Relaxed structures: SrMgO4

Biaxial strain was applied to SrMgO4 in the (100) plane. Positive strain is tensile. Indices refer to the conventional cell of the ordered crystal (C2). The atoms and the rest of the lattice relaxed, so that the only stress is the imposed one.

SrMgO4 (C2), relaxed in HSE06 (VASP):
{"group": "C2", "cell": {"a": 6.492, "b": 3.818, "c": 6.645, "beta": 116.55}, "sites": [["Mg", "2b", 0, 0.3347, 0.5], ["O", "4c", 0.227, 0.0225, 0.7805], ["O", "4c", 0.2486, 0.7526, 0.6322], ["Sr", "2a", 0, 0.0071, 0]]}

SrMgO4 (C2), +0.5% biaxial strain in the (100) plane, relaxed in HSE06 (VASP):
{"group": "C2", "cell": {"a": 6.473, "b": 3.837, "c": 6.678, "beta": 116.63}, "sites": [["Mg", "2b", 0, 0.335, 0.5], ["O", "4c", 0.2277, 0.0224, 0.7798], ["O", "4c", 0.2496, 0.7526, 0.6331], ["Sr", "2a", 0, 0.0073, 0]]}

SrMgO4 (C2), +0.5% biaxial strain in the (100) plane, relaxed in PBEsol (VASP):
{"group": "C2", "cell": {"a": 6.519, "b": 3.776, "c": 6.681, "beta": 117.11}, "sites": [["Mg", "2b", 0, 0.3296, 0.5], ["O", "4c", 0.2266, 0.0211, 0.7849], ["O", "4c", 0.2473, 0.7548, 0.6288], ["Sr", "2a", 0, 0.0107, 0]]}

SrMgO4 (C2), +0.5% biaxial strain in the (100) plane, relaxed in r2SCAN (VASP):
{"group": "C2", "cell": {"a": 6.508, "b": 3.803, "c": 6.707, "beta": 117.03}, "sites": [["Mg", "2b", 0, 0.3286, 0.5], ["O", "4c", 0.2265, 0.0232, 0.7821], ["O", "4c", 0.2472, 0.7523, 0.6279], ["Sr", "2a", 0, 0.0125, 0]]}

SrMgO4 (C2), +1% biaxial strain in the (100) plane, relaxed in HSE06 (VASP):
{"group": "C2", "cell": {"a": 6.455, "b": 3.856, "c": 6.712, "beta": 116.72}, "sites": [["Mg", "2b", 0, 0.3352, 0.5], ["O", "4c", 0.2283, 0.0222, 0.7793], ["O", "4c", 0.2494, 0.2525, 0.3661], ["Sr", "2a", 0, 0.0074, 0]]}

SrMgO4 (C2), +1% biaxial strain in the (100) plane, relaxed in PBEsol (VASP):
{"group": "C2", "cell": {"a": 6.499, "b": 3.795, "c": 6.714, "beta": 117.19}, "sites": [["Mg", "2b", 0, 0.33, 0.5], ["O", "4c", 0.2271, 0.021, 0.7843], ["O", "4c", 0.2483, 0.7546, 0.6296], ["Sr", "2a", 0, 0.0109, 0]]}

SrMgO4 (C2), +1% biaxial strain in the (100) plane, relaxed in r2SCAN (VASP):
{"group": "C2", "cell": {"a": 6.487, "b": 3.822, "c": 6.74, "beta": 117.11}, "sites": [["Mg", "2b", 0, 0.3289, 0.5], ["O", "4c", 0.2272, 0.023, 0.7815], ["O", "4c", 0.2481, 0.7522, 0.6287], ["Sr", "2a", 0, 0.0127, 0]]}

SrMgO4 (C2), +1.5% biaxial strain in the (100) plane, relaxed in HSE06 (VASP):
{"group": "C2", "cell": {"a": 6.439, "b": 3.875, "c": 6.745, "beta": 116.84}, "sites": [["Mg", "2b", 0, 0.3354, 0.5], ["O", "4c", 0.2288, 0.022, 0.7787], ["O", "4c", 0.2485, 0.2526, 0.3653], ["Sr", "2a", 0, 0.0075, 0]]}

SrMgO4 (C2), +1.5% biaxial strain in the (100) plane, relaxed in PBEsol (VASP):
{"group": "C2", "cell": {"a": 6.48, "b": 3.814, "c": 6.748, "beta": 117.28}, "sites": [["Mg", "2b", 0, 0.3304, 0.5], ["O", "4c", 0.2277, 0.0208, 0.7836], ["O", "4c", 0.2493, 0.7545, 0.6305], ["Sr", "2a", 0, 0.011, 0]]}

SrMgO4 (C2), +1.5% biaxial strain in the (100) plane, relaxed in r2SCAN (VASP):
{"group": "C2", "cell": {"a": 6.469, "b": 3.84, "c": 6.773, "beta": 117.2}, "sites": [["Mg", "2b", 0, 0.3291, 0.5], ["O", "4c", 0.2278, 0.0229, 0.7809], ["O", "4c", 0.2491, 0.7521, 0.6296], ["Sr", "2a", 0, 0.0129, 0]]}

SrMgO4 (C2), +1.5% biaxial strain in the (100) plane, other dimensions held, relaxed in HSE06 (VASP):
{"group": "C2", "cell": {"a": 6.512, "b": 3.875, "c": 6.745, "beta": 116.9}, "sites": [["Mg", "2b", 0, 0.3361, 0.5], ["O", "4c", 0.2268, 0.0221, 0.7785], ["O", "4c", 0.2492, 0.2527, 0.365], ["Sr", "2a", 0, 0.0064, 0]]}

SrMgO4 (C2), +1.5% biaxial strain in the (100) plane, other dimensions held, relaxed in PBEsol (VASP):
{"group": "C2", "cell": {"a": 6.56, "b": 3.814, "c": 6.748, "beta": 117.39}, "sites": [["Mg", "2b", 0, 0.3313, 0.5], ["O", "4c", 0.2259, 0.0207, 0.7837], ["O", "4c", 0.2485, 0.7547, 0.6306], ["Sr", "2a", 0, 0.01, 0]]}

SrMgO4 (C2), +1.5% biaxial strain in the (100) plane, other dimensions held, relaxed in r2SCAN (VASP):
{"group": "C2", "cell": {"a": 6.549, "b": 3.84, "c": 6.773, "beta": 117.31}, "sites": [["Mg", "2b", 0, 0.3299, 0.5], ["O", "4c", 0.2258, 0.0227, 0.7809], ["O", "4c", 0.2483, 0.7525, 0.6297], ["Sr", "2a", 0, 0.0119, 0]]}
